Relaxed structures: CdHgTe2

In CdHgTe2, every Te atom was replaced by S or Se. Each began in the structure of CdHgTe2, and the atoms and the lattice relaxed within its symmetry.

CdHgTe2 (Cm), relaxed in PBEsol:
{"group": "Cm", "cell": {"a": 23.836, "b": 4.608, "c": 7.954, "beta": 109.34}, "sites": [["Cd", "2a", 0.1666, 0.5, 0.0002], ["Cd", "2a", 0.4997, 0, 0.4998], ["Cd", "2a", 0.5, 0.5, 0.0003], ["Hg", "2a", 0.1666, 0, 0.5001], ["Hg", "2a", 0.3333, 0, 0.9997], ["Hg", "2a", 0.3334, 0.5, 0.4998], ["Te", "2a", 0.1248, 0.5, 0.6256], ["Te", "2a", 0.125, 0, 0.1243], ["Te", "2a", 0.2915, 0.5, 0.1246], ["Te", "2a", 0.2916, 0, 0.6247], ["Te", "2a", 0.4587, 0, 0.1253], ["Te", "2a", 0.4588, 0.5, 0.6256]]}

CdHgTe2 (Cm), relaxed in r2SCAN:
{"group": "Cm", "cell": {"a": 24.084, "b": 4.651, "c": 8.036, "beta": 109.39}, "sites": [["Cd", "2a", 0.1666, 0.5, 0.0005], ["Cd", "2a", 0.4997, 0, 0.4996], ["Cd", "2a", 0.4999, 0.5, 0.0003], ["Hg", "2a", 0.1666, 0, 0.5002], ["Hg", "2a", 0.3334, 0, 0.9997], ["Hg", "2a", 0.3334, 0.5, 0.4996], ["Te", "2a", 0.1248, 0.5, 0.6257], ["Te", "2a", 0.125, 0, 0.1243], ["Te", "2a", 0.2915, 0.5, 0.1245], ["Te", "2a", 0.2917, 0, 0.6247], ["Te", "2a", 0.4587, 0, 0.1254], ["Te", "2a", 0.4588, 0.5, 0.6256]]}

CdHgS2 (Cm), relaxed in PBEsol:
{"group": "Cm", "cell": {"a": 21.469, "b": 4.142, "c": 7.164, "beta": 109.44}, "sites": [["Cd", "2a", 0.1665, 0.5, 0.0006], ["Cd", "2a", 0.4996, 0, 0.4997], ["Cd", "2a", 0.5, 0.5, 0], ["Hg", "2a", 0.1657, 0, 0.4988], ["Hg", "2a", 0.3338, 0.5, 0.5002], ["Hg", "2a", 0.3338, 0, 0.0005], ["S", "2a", 0.1244, 0.5, 0.6269], ["S", "2a", 0.1248, 0, 0.1224], ["S", "2a", 0.2911, 0.5, 0.1242], ["S", "2a", 0.2914, 0, 0.6246], ["S", "2a", 0.4594, 0.5, 0.6261], ["S", "2a", 0.4595, 0, 0.1261]]}

CdHgSe2 (Cm), relaxed in PBEsol:
{"group": "Cm", "cell": {"a": 22.397, "b": 4.329, "c": 7.476, "beta": 109.37}, "sites": [["Cd", "2a", 0.1664, 0.5, 0.0005], ["Cd", "2a", 0.4997, 0, 0.4998], ["Cd", "2a", 0.5, 0.5, 0.0002], ["Hg", "2a", 0.166, 0, 0.4991], ["Hg", "2a", 0.3337, 0, 0.0002], ["Hg", "2a", 0.3337, 0.5, 0.4999], ["Se", "2a", 0.1244, 0.5, 0.6266], ["Se", "2a", 0.1248, 0, 0.1227], ["Se", "2a", 0.2911, 0.5, 0.1242], ["Se", "2a", 0.2915, 0, 0.6245], ["Se", "2a", 0.4593, 0.5, 0.6262], ["Se", "2a", 0.4594, 0, 0.1261]]}

CdHgSe2 (Cm), relaxed in r2SCAN:
{"group": "Cm", "cell": {"a": 22.589, "b": 4.363, "c": 7.539, "beta": 109.4}, "sites": [["Cd", "2a", 0.1665, 0.5, 0.0008], ["Cd", "2a", 0.4996, 0, 0.4997], ["Cd", "2a", 0.4999, 0.5, 0.0002], ["Hg", "2a", 0.1659, 0, 0.499], ["Hg", "2a", 0.3338, 0.5, 0.4998], ["Hg", "2a", 0.3338, 0, 0.0001], ["Se", "2a", 0.1243, 0.5, 0.6269], ["Se", "2a", 0.1247, 0, 0.1225], ["Se", "2a", 0.2911, 0.5, 0.124], ["Se", "2a", 0.2915, 0, 0.6244], ["Se", "2a", 0.4594, 0.5, 0.6263], ["Se", "2a", 0.4595, 0, 0.1262]]}
